Relaxed structures: HfRhNiSn

In HfRhNiSn, every Ni atom was replaced by Cu, Pd or Ir. Each began in the structure of HfRhNiSn, and the atoms and the lattice relaxed within its symmetry.

HfRhNiSn (F-43m), relaxed in LDA (VASP):
{"group": "F-43m", "cell": {"a": 6.282}, "sites": [["Hf", "4a", 0, 0, 0], ["Ni", "4c", 0.25, 0.25, 0.25], ["Rh", "4d", 0.25, 0.25, 0.75], ["Sn", "4b", 0, 0, 0.5]]}

HfRhNiSn (F-43m), relaxed in r2SCAN-L (VASP):
{"group": "F-43m", "cell": {"a": 6.384}, "sites": [["Hf", "4a", 0, 0, 0], ["Ni", "4c", 0.25, 0.25, 0.25], ["Rh", "4d", 0.25, 0.25, 0.75], ["Sn", "4b", 0, 0, 0.5]]}

HfRhNiSn (F-43m), relaxed in HSE06 (our DFT code):
{"group": "F-43m", "cell": {"a": 6.355}, "sites": [["Hf", "4a", 0, 0, 0], ["Ni", "4c", 0.25, 0.25, 0.25], ["Rh", "4d", 0.25, 0.25, 0.75], ["Sn", "4b", 0, 0, 0.5]]}

HfRhNiSn (F-43m), relaxed in HISS (our DFT code):
{"group": "F-43m", "cell": {"a": 6.333}, "sites": [["Hf", "4a", 0, 0, 0], ["Ni", "4c", 0.25, 0.25, 0.25], ["Rh", "4d", 0.25, 0.25, 0.75], ["Sn", "4b", 0, 0, 0.5]]}

HfRhCuSn (F-43m), relaxed in LDA (VASP):
{"group": "F-43m", "cell": {"a": 6.33}, "sites": [["Cu", "4c", 0.25, 0.25, 0.25], ["Hf", "4a", 0, 0, 0], ["Rh", "4d", 0.25, 0.25, 0.75], ["Sn", "4b", 0, 0, 0.5]]}

HfRhCuSn (F-43m), relaxed in r2SCAN (our DFT code):
{"group": "F-43m", "cell": {"a": 6.412}, "sites": [["Cu", "4c", 0.25, 0.25, 0.25], ["Hf", "4a", 0, 0, 0], ["Rh", "4d", 0.25, 0.25, 0.75], ["Sn", "4b", 0, 0, 0.5]]}

HfRhCuSn (F-43m), relaxed in r2SCAN-L (VASP):
{"group": "F-43m", "cell": {"a": 6.438}, "sites": [["Cu", "4c", 0.25, 0.25, 0.25], ["Hf", "4a", 0, 0, 0], ["Rh", "4d", 0.25, 0.25, 0.75], ["Sn", "4b", 0, 0, 0.5]]}

HfRhCuSn (F-43m), relaxed in HSE06 (our DFT code):
{"group": "F-43m", "cell": {"a": 6.415}, "sites": [["Cu", "4c", 0.25, 0.25, 0.25], ["Hf", "4a", 0, 0, 0], ["Rh", "4d", 0.25, 0.25, 0.75], ["Sn", "4b", 0, 0, 0.5]]}

HfRhCuSn (F-43m), relaxed in HISS (our DFT code):
{"group": "F-43m", "cell": {"a": 6.394}, "sites": [["Cu", "4c", 0.25, 0.25, 0.25], ["Hf", "4a", 0, 0, 0], ["Rh", "4d", 0.25, 0.25, 0.75], ["Sn", "4b", 0, 0, 0.5]]}

HfRhPdSn (F-43m), relaxed in LDA (VASP):
{"group": "F-43m", "cell": {"a": 6.426}, "sites": [["Hf", "4a", 0, 0, 0], ["Pd", "4c", 0.25, 0.25, 0.25], ["Rh", "4d", 0.25, 0.25, 0.75], ["Sn", "4b", 0, 0, 0.5]]}

HfRhPdSn (F-43m), relaxed in r2SCAN-L (VASP):
{"group": "F-43m", "cell": {"a": 6.534}, "sites": [["Hf", "4a", 0, 0, 0], ["Pd", "4c", 0.25, 0.25, 0.25], ["Rh", "4d", 0.25, 0.25, 0.75], ["Sn", "4b", 0, 0, 0.5]]}

HfRhPdSn (F-43m), relaxed in HSE06 (our DFT code):
{"group": "F-43m", "cell": {"a": 6.503}, "sites": [["Hf", "4a", 0, 0, 0], ["Pd", "4c", 0.25, 0.25, 0.25], ["Rh", "4d", 0.25, 0.25, 0.75], ["Sn", "4b", 0, 0, 0.5]]}

HfRhPdSn (F-43m), relaxed in HISS (our DFT code):
{"group": "F-43m", "cell": {"a": 6.484}, "sites": [["Hf", "4a", 0, 0, 0], ["Pd", "4c", 0.25, 0.25, 0.25], ["Rh", "4d", 0.25, 0.25, 0.75], ["Sn", "4b", 0, 0, 0.5]]}

HfRhIrSn (F-43m), unstable to distortion according to a learned potential, relaxed in LDA (VASP):
{"group": "F-43m", "cell": {"a": 6.41}, "sites": [["Hf", "4a", 0, 0, 0], ["Ir", "4c", 0.25, 0.25, 0.25], ["Rh", "4d", 0.25, 0.25, 0.75], ["Sn", "4b", 0, 0, 0.5]]}

HfRhIrSn (F-43m), unstable to distortion according to a learned potential, relaxed in r2SCAN (our DFT code):
{"group": "F-43m", "cell": {"a": 6.477}, "sites": [["Hf", "4a", 0, 0, 0], ["Ir", "4c", 0.25, 0.25, 0.25], ["Rh", "4d", 0.25, 0.25, 0.75], ["Sn", "4b", 0, 0, 0.5]]}

HfRhIrSn (F-43m), unstable to distortion according to a learned potential, relaxed in r2SCAN-L (VASP):
{"group": "F-43m", "cell": {"a": 6.504}, "sites": [["Hf", "4a", 0, 0, 0], ["Ir", "4c", 0.25, 0.25, 0.25], ["Rh", "4d", 0.25, 0.25, 0.75], ["Sn", "4b", 0, 0, 0.5]]}

HfRhIrSn (F-43m), unstable to distortion according to a learned potential, relaxed in HSE06 (our DFT code):
{"group": "F-43m", "cell": {"a": 6.467}, "sites": [["Hf", "4a", 0, 0, 0], ["Ir", "4c", 0.25, 0.25, 0.25], ["Rh", "4d", 0.25, 0.25, 0.75], ["Sn", "4b", 0, 0, 0.5]]}

HfRhIrSn (F-43m), unstable to distortion according to a learned potential, relaxed in HISS (our DFT code):
{"group": "F-43m", "cell": {"a": 6.443}, "sites": [["Hf", "4a", 0, 0, 0], ["Ir", "4c", 0.25, 0.25, 0.25], ["Rh", "4d", 0.25, 0.25, 0.75], ["Sn", "4b", 0, 0, 0.5]]}

HfRhPdSn (F-43m), held on the lattice of HfRhNiSn, relaxed in PBEsol (our DFT code):
{"group": "F-43m", "cell": {"a": 6.33}, "sites": [["Hf", "4a", 0, 0, 0], ["Pd", "4c", 0.25, 0.25, 0.25], ["Rh", "4d", 0.25, 0.25, 0.75], ["Sn", "4b", 0, 0, 0.5]]}

HfRhPdSn (F-43m), held on the lattice of HfRhNiSn, relaxed in LDA (VASP):
{"group": "F-43m", "cell": {"a": 6.282}, "sites": [["Hf", "4a", 0, 0, 0], ["Pd", "4c", 0.25, 0.25, 0.25], ["Rh", "4d", 0.25, 0.25, 0.75], ["Sn", "4b", 0, 0, 0.5]]}

HfRhPdSn (F-43m), held on the lattice of HfRhNiSn, relaxed in r2SCAN (our DFT code):
{"group": "F-43m", "cell": {"a": 6.36}, "sites": [["Hf", "4a", 0, 0, 0], ["Pd", "4c", 0.25, 0.25, 0.25], ["Rh", "4d", 0.25, 0.25, 0.75], ["Sn", "4b", 0, 0, 0.5]]}

HfRhPdSn (F-43m), held on the lattice of HfRhNiSn, relaxed in r2SCAN-L (VASP):
{"group": "F-43m", "cell": {"a": 6.384}, "sites": [["Hf", "4a", 0, 0, 0], ["Pd", "4c", 0.25, 0.25, 0.25], ["Rh", "4d", 0.25, 0.25, 0.75], ["Sn", "4b", 0, 0, 0.5]]}

HfRhPdSn (F-43m), held on the lattice of HfRhNiSn, relaxed in HSE06 (our DFT code):
{"group": "F-43m", "cell": {"a": 6.355}, "sites": [["Hf", "4a", 0, 0, 0], ["Pd", "4c", 0.25, 0.25, 0.25], ["Rh", "4d", 0.25, 0.25, 0.75], ["Sn", "4b", 0, 0, 0.5]]}

HfRhPdSn (F-43m), held on the lattice of HfRhNiSn, relaxed in HISS (our DFT code):
{"group": "F-43m", "cell": {"a": 6.333}, "sites": [["Hf", "4a", 0, 0, 0], ["Pd", "4c", 0.25, 0.25, 0.25], ["Rh", "4d", 0.25, 0.25, 0.75], ["Sn", "4b", 0, 0, 0.5]]}
